Relaxed structures: CsRbMgCdSb2

In CsRbMgCdSb2, a fraction x of the Rb atoms was replaced by K. Every composition used one cell of 12 atoms with 2 of these sites, and the atoms and the lattice relaxed.

CsRbMgCdSb2 (Pmm2), relaxed in HSE06 (our DFT code):
{"group": "Pmm2", "cell": {"a": 4.902, "b": 4.905, "c": 8.948}, "sites": [["Cd", "1b", 0, 0.5, 0.6456], ["Cs", "1a", 0, 0, 0.0013], ["Mg", "1c", 0.5, 0, 0.6456], ["Rb", "1d", 0.5, 0.5, 0.3103], ["Sb", "1a", 0, 0, 0.4586], ["Sb", "1d", 0.5, 0.5, 0.8299]]}

CsRbMgCdSb2 (Pmm2), relaxed in PBEsol (Quantum ESPRESSO):
{"group": "Pmm2", "cell": {"a": 4.837, "b": 4.839, "c": 8.755}, "sites": [["Cd", "1d", 0.5, 0.5, 0.6462], ["Cs", "1c", 0.5, 0, 0.0017], ["Mg", "1a", 0, 0, 0.6461], ["Rb", "1b", 0, 0.5, 0.3069], ["Sb", "1b", 0, 0.5, 0.8359], ["Sb", "1c", 0.5, 0, 0.4546]]}

CsRbMgCdSb2 (Pmm2), relaxed in r2SCAN (our DFT code):
{"group": "Pmm2", "cell": {"a": 4.905, "b": 4.909, "c": 8.907}, "sites": [["Cd", "1b", 0, 0.5, 0.6456], ["Cs", "1a", 0, 0, 0.0035], ["Mg", "1c", 0.5, 0, 0.6455], ["Rb", "1d", 0.5, 0.5, 0.308], ["Sb", "1a", 0, 0, 0.4583], ["Sb", "1d", 0.5, 0.5, 0.8302]]}

CsRbMgCdSb2 (Pmm2), relaxed in BEEF-vdW (VASP):
{"group": "Pmm2", "cell": {"a": 4.978, "b": 4.981, "c": 9.053}, "sites": [["Cd", "1d", 0.5, 0.5, 0.6458], ["Cs", "1c", 0.5, 0, 0.0016], ["Mg", "1a", 0, 0, 0.6462], ["Rb", "1b", 0, 0.5, 0.3082], ["Sb", "1b", 0, 0.5, 0.8325], ["Sb", "1c", 0.5, 0, 0.4571]]}

CsRbMgCdSb2 (Pmm2), relaxed in PBEsol+D3(BJ) (VASP):
{"group": "Pmm2", "cell": {"a": 4.747, "b": 4.747, "c": 8.541}, "sites": [["Cd", "1d", 0.5, 0.5, 0.3533], ["Cs", "1b", 0, 0.5, 0.9918], ["Mg", "1a", 0, 0, 0.3535], ["Rb", "1c", 0.5, 0, 0.7023], ["Sb", "1b", 0, 0.5, 0.5501], ["Sb", "1c", 0.5, 0, 0.1577]]}

CsRbMgCdSb2 (Pmm2), relaxed in SCAN (VASP):
{"group": "Pmm2", "cell": {"a": 4.874, "b": 4.884, "c": 8.916}, "sites": [["Cd", "1b", 0, 0.5, 0.645], ["Cs", "1a", 0, 0, 0.0036], ["Mg", "1c", 0.5, 0, 0.6456], ["Rb", "1d", 0.5, 0.5, 0.3089], ["Sb", "1a", 0, 0, 0.4587], ["Sb", "1d", 0.5, 0.5, 0.8295]]}

CsRbMgCdSb2 (Pmm2), relaxed in LDA (CP2K):
{"group": "Pmm2", "cell": {"a": 4.798, "b": 4.8, "c": 8.662}, "sites": [["Cd", "1c", 0.5, 0, 0.3534], ["Cs", "1a", 0, 0, 0.9965], ["Mg", "1b", 0, 0.5, 0.3549], ["Rb", "1d", 0.5, 0.5, 0.694], ["Sb", "1a", 0, 0, 0.5478], ["Sb", "1d", 0.5, 0.5, 0.1621]]}

Cs2KRbMg2Cd2Sb4 (Fmm2), relaxed in PBEsol (Quantum ESPRESSO):
{"group": "Fmm2", "cell": {"a": 9.63, "b": 9.638, "c": 17.489}, "sites": [["Cd", "8d", 0.2486, 0, 0.1777], ["Cs", "8b", 0.25, 0.25, 0.4986], ["K", "4a", 0, 0, 0.8374], ["Mg", "8c", 0, 0.2485, 0.1776], ["Rb", "4a", 0, 0, 0.3492], ["Sb", "4a", 0, 0, 0.0815], ["Sb", "4a", 0, 0, 0.5836], ["Sb", "8b", 0.25, 0.25, 0.2746]]}

Cs2KRbMg2Cd2Sb4 (Fmm2), relaxed in r2SCAN (our DFT code):
{"group": "Fmm2", "cell": {"a": 9.763, "b": 9.774, "c": 17.843}, "sites": [["Cd", "8d", 0.2485, 0, 0.1781], ["Cs", "8b", 0.25, 0.25, 0.4978], ["K", "4a", 0, 0, 0.8347], ["Mg", "8c", 0, 0.2484, 0.1781], ["Rb", "4a", 0, 0, 0.3486], ["Sb", "4a", 0, 0, 0.0848], ["Sb", "4a", 0, 0, 0.5869], ["Sb", "8b", 0.25, 0.25, 0.2728]]}

Cs2KRbMg2Cd2Sb4 (Fmm2), relaxed in BEEF-vdW (VASP):
{"group": "Fmm2", "cell": {"a": 9.908, "b": 9.916, "c": 18.083}, "sites": [["Cd", "8d", 0.2485, 0, 0.1779], ["Cs", "8b", 0.25, 0.25, 0.4984], ["K", "4a", 0, 0, 0.8363], ["Mg", "8c", 0, 0.2486, 0.1777], ["Rb", "4a", 0, 0, 0.3486], ["Sb", "4a", 0, 0, 0.0832], ["Sb", "4a", 0, 0, 0.5854], ["Sb", "8b", 0.25, 0.25, 0.2735]]}

Cs2KRbMg2Cd2Sb4 (Fmm2), relaxed in PBEsol+D3(BJ) (VASP):
{"group": "Fmm2", "cell": {"a": 9.465, "b": 9.466, "c": 17.025}, "sites": [["Cd", "8d", 0.2486, 0, 0.1772], ["Cs", "8b", 0.25, 0.25, 0.4957], ["K", "4a", 0, 0, 0.8435], ["Mg", "8c", 0, 0.2486, 0.1773], ["Rb", "4a", 0, 0, 0.3536], ["Sb", "4a", 0, 0, 0.0776], ["Sb", "4a", 0, 0, 0.5802], ["Sb", "8b", 0.25, 0.25, 0.2767]]}

Cs2KRbMg2Cd2Sb4 (Fmm2), relaxed in SCAN (VASP):
{"group": "Fmm2", "cell": {"a": 9.7, "b": 9.724, "c": 17.857}, "sites": [["Cd", "8d", 0.2487, 0, 0.1784], ["Cs", "8b", 0.25, 0.25, 0.4978], ["K", "4a", 0, 0, 0.8346], ["Mg", "8c", 0, 0.2483, 0.1781], ["Rb", "4a", 0, 0, 0.3478], ["Sb", "4a", 0, 0, 0.0852], ["Sb", "4a", 0, 0, 0.5871], ["Sb", "8b", 0.25, 0.25, 0.2727]]}

Cs2KRbMg2Cd2Sb4 (Fmm2), relaxed in LDA (CP2K):
{"group": "Fmm2", "cell": {"a": 9.555, "b": 9.559, "c": 17.329}, "sites": [["Cd", "8d", 0.2484, 0, 0.1777], ["Cs", "8b", 0.25, 0.25, 0.498], ["K", "4a", 0, 0, 0.8371], ["Mg", "8c", 0, 0.2495, 0.1778], ["Rb", "4a", 0, 0, 0.3494], ["Sb", "4a", 0, 0, 0.0807], ["Sb", "4a", 0, 0, 0.5827], ["Sb", "8b", 0.25, 0.25, 0.2758]]}

CsKMgCdSb2 (Pmm2), relaxed in HSE06 (our DFT code):
{"group": "Pmm2", "cell": {"a": 4.857, "b": 4.864, "c": 8.967}, "sites": [["Cd", "1b", 0, 0.5, 0.642], ["Cs", "1a", 0, 0, 0.0035], ["K", "1d", 0.5, 0.5, 0.3264], ["Mg", "1c", 0.5, 0, 0.6422], ["Sb", "1a", 0, 0, 0.451], ["Sb", "1d", 0.5, 0.5, 0.8263]]}

CsKMgCdSb2 (Pmm2), relaxed in PBEsol (Quantum ESPRESSO):
{"group": "Pmm2", "cell": {"a": 4.795, "b": 4.8, "c": 8.729}, "sites": [["Cd", "1b", 0, 0.5, 0.6432], ["Cs", "1a", 0, 0, 0.0037], ["K", "1d", 0.5, 0.5, 0.3195], ["Mg", "1c", 0.5, 0, 0.6434], ["Sb", "1a", 0, 0, 0.4473], ["Sb", "1d", 0.5, 0.5, 0.8343]]}

CsKMgCdSb2 (Pmm2), relaxed in r2SCAN (our DFT code):
{"group": "Pmm2", "cell": {"a": 4.859, "b": 4.867, "c": 8.936}, "sites": [["Cd", "1b", 0, 0.5, 0.6419], ["Cs", "1a", 0, 0, 0.005], ["K", "1d", 0.5, 0.5, 0.3251], ["Mg", "1c", 0.5, 0, 0.6422], ["Sb", "1a", 0, 0, 0.4507], ["Sb", "1d", 0.5, 0.5, 0.8264]]}

CsKMgCdSb2 (Pmm2), relaxed in BEEF-vdW (VASP):
{"group": "Pmm2", "cell": {"a": 4.93, "b": 4.936, "c": 9.024}, "sites": [["Cd", "1b", 0, 0.5, 0.6426], ["Cs", "1a", 0, 0, 0.0047], ["K", "1d", 0.5, 0.5, 0.3214], ["Mg", "1c", 0.5, 0, 0.6431], ["Sb", "1a", 0, 0, 0.4489], ["Sb", "1d", 0.5, 0.5, 0.8305]]}

CsKMgCdSb2 (Pmm2), relaxed in PBEsol+D3(BJ) (VASP):
{"group": "Pmm2", "cell": {"a": 4.718, "b": 4.719, "c": 8.482}, "sites": [["Cd", "1b", 0, 0.5, 0.6445], ["Cs", "1a", 0, 0, 0.0086], ["K", "1d", 0.5, 0.5, 0.3074], ["Mg", "1c", 0.5, 0, 0.6445], ["Sb", "1a", 0, 0, 0.4437], ["Sb", "1d", 0.5, 0.5, 0.8426]]}

CsKMgCdSb2 (Pmm2), relaxed in SCAN (VASP):
{"group": "Pmm2", "cell": {"a": 4.827, "b": 4.841, "c": 8.928}, "sites": [["Cd", "1d", 0.5, 0.5, 0.6417], ["Cs", "1c", 0.5, 0, 0.005], ["K", "1b", 0, 0.5, 0.3257], ["Mg", "1a", 0, 0, 0.642], ["Sb", "1b", 0, 0.5, 0.8261], ["Sb", "1c", 0.5, 0, 0.4508]]}

CsKMgCdSb2 (Pmm2), relaxed in LDA (CP2K):
{"group": "Pmm2", "cell": {"a": 4.758, "b": 4.762, "c": 8.65}, "sites": [["Cd", "1b", 0, 0.5, 0.6425], ["Cs", "1a", 0, 0, 0.0044], ["K", "1d", 0.5, 0.5, 0.3199], ["Mg", "1c", 0.5, 0, 0.6441], ["Sb", "1a", 0, 0, 0.4448], ["Sb", "1d", 0.5, 0.5, 0.8357]]}
